Trigonal SnGeGa4Se8 from first principles

This crystal was derived from SnGeIn4Se8 (R3m) by replacing In by Ga.

How was it computed?
The geometry is from PBEsol (VASP, 500 eV cutoff) under symmetry constraints. Values from the machine-learned potential MACE-MPA-0 follow a separate relaxation.

Computing times, on virtual CPUs of a shared Intel Xeon server
Method | k-points | One run
PBEsol (VASP) | 5×5×5 | 4 min on 2 CPUs
HSE06 (VASP) | 3×3×3 | 16 min on 16 CPUs
MACE-MPA-0 | n/a | under 1 s on 1 CPU
One run is the wall time to compute the 14-atom cell from scratch, at fixed geometry with those k-points, plus any analysis of its bands, orbitals and charges, which differs between methods.

Optical values are for the mean permittivity over polarisations, from direct transitions, broadened by 0.1 eV or more, and lack excitons, local fields and phonons. They have a k-mesh of their own (8×8×8), which can leave them a few per cent off. Free electrons have Gaussian fillings of 0.2 eV here, and an assumed damping of 0.1 eV. In tests on known metals, the reflectance of orange or red light was typically 5 points off, but up to 30 in coloured ones such as copper and gold. In tests on known crystals, the index and extinction at 193 nm were typically 0.1 off, and at times 0.6. The density of states is a broadened average over interpolated bands, and can be 20% or more from the value at the Fermi level itself.

Where are the atoms?
data_SnGeGa4Se8
_symmetry_space_group_name_H-M 'R3m'
_symmetry_Int_Tables_number 160
_cell_length_a 7.699
_cell_length_b 7.699
_cell_length_c 19.52
_cell_angle_alpha 90
_cell_angle_beta 90
_cell_angle_gamma 120
loop_
_atom_site_label
_atom_site_fract_x
_atom_site_fract_y
_atom_site_fract_z
Ge1 0 0 0.2501
Se1 0 0 0.3848
Se2 0 0 0.8617
Se3 0.3412 0.1706 0.0446
Se4 0.1697 0.3394 0.1938
Ga1 0 0 0.9931
Ga2 0.0019 0.5009 0.121
Sn1 0 0 0.6186

What is known of its stability?
At 0 K, MACE-MPA-0 finds a vibration that is very soft or unstable.

What does the calculation predict?
Property | Method and value
Formation energy (eV/atom) | PBEsol gives −0.331, MACE-MPA-0 gives −0.359
Volume per atom (Å³) | PBEsol gives 23.86, MACE-MPA-0 gives 25.58
Reflectance at 589 nm (%) | PBEsol gives 32.5
Refractive index at 589 nm | PBEsol gives 3.32
Extinction coefficient at 193 nm | PBEsol gives 2.38
Density of states within 0.4 eV of E_F (states/eV per atom) | PBEsol gives 0.36

It has no band gap in PBEsol.